Relaxed structures: BaTiO3

Biaxial strain was applied to BaTiO3 in the (0001) plane. Positive strain is tensile. The atoms and the rest of the lattice relaxed, so that the only stress is the imposed one.

BaTiO3 (R3m), +1% biaxial strain in the (0001) plane, relaxed in PBE (VASP):
{"group": "R3m", "cell": {"a": 5.806, "c": 7.081}, "sites": [["Ba", "3a", 0, 0, 0.0036], ["O", "9b", 0.1714, 0.3428, 0.316], ["Ti", "3a", 0, 0, 0.5196]]}

BaTiO3 (R3m), +2% biaxial strain in the (0001) plane, relaxed in PBE (VASP):
{"group": "R3m", "cell": {"a": 5.863, "c": 7.068}, "sites": [["Ba", "3a", 0, 0, 0.0045], ["O", "9b", 0.1724, 0.3447, 0.3152], ["Ti", "3a", 0, 0, 0.5211]]}

BaTiO3 (R3m), +3% biaxial strain in the (0001) plane, relaxed in PBE (VASP):
{"group": "R3m", "cell": {"a": 5.921, "c": 7.058}, "sites": [["Ba", "3a", 0, 0, 0.0054], ["O", "9b", 0.1734, 0.3468, 0.3144], ["Ti", "3a", 0, 0, 0.5226]]}

BaTiO3 (R3m), +3% biaxial strain in the (0001) plane, other dimensions held, relaxed in PBE (VASP):
{"group": "R3m", "cell": {"a": 5.921, "c": 7.097}, "sites": [["Ba", "3a", 0, 0, 0.0059], ["O", "9b", 0.1734, 0.3469, 0.314], ["Ti", "3a", 0, 0, 0.5233]]}
